MgYAg2 (P63/mmc)

MgYAg2 was modelled from MgYCu2 (P63/mmc) by replacing Cu by Ag.

Structure relaxed by r2SCAN in the program VASP. Also run on that structure: the hybrid HSE06 (VASP). Relaxed separately: PBEsol (VASP) and the machine-learned potential MACE-MPA-0.

Computing times, on virtual CPUs of a shared Intel Xeon server
Method | k-points | One run
r2SCAN (VASP) | 9×9×5 | not given
r2SCAN (GPAW) | 9×9×5 | 5.1 min on 6 CPUs
PBEsol (VASP) | 9×9×5 | not given
r2SCAN+rVV10 (VASP) | 9×9×5 | not given
HSE06 (VASP) | 8×8×4 | not given
MACE-MPA-0 | n/a | under 1 s on 1 CPU
One run is the wall time to compute the 8-atom cell from scratch, at fixed geometry with those k-points, plus any analysis of its bands, orbitals and charges, which differs between methods. HSE06 (VASP) takes its exact exchange from every second k-point along each axis.

HSE06 tends to make a metal's bands too wide and its moments too large, so a GGA is often nearer to measurement. The density of states is a broadened average over interpolated bands, and can be 20% or more from the value at the Fermi level itself.

Method | Formation energy (eV/atom) | Volume per atom (Å³) | Bulk modulus (GPa) | Density of states at E_F (states/eV per atom)
r2SCAN | −0.303 | 21.72 | n/a | 0.69
HSE06 | n/a | n/a | n/a | 0.56
PBEsol | −0.317 | 21.11 | n/a | 0.72
MACE-MPA-0 | −0.314 | 22.35 | 64 | n/a

It has no band gap in r2SCAN, and the states at the Fermi level are mainly Y d and Ag p. It has none in HSE06 either.

At 0 K, MACE-MPA-0 finds no imaginary vibration in a supercell of 32 atoms.

data_MgYAg2
_symmetry_space_group_name_H-M 'P63/mmc'
_symmetry_Int_Tables_number 194
_cell_length_a 4.714
_cell_length_b 4.714
_cell_length_c 9.03
_cell_angle_alpha 90
_cell_angle_beta 90
_cell_angle_gamma 120
loop_
_atom_site_label
_atom_site_fract_x
_atom_site_fract_y
_atom_site_fract_z
Mg1 0 0 0
Ag1 0.6667 0.3333 0.0856
Y1 0.3333 0.6667 0.25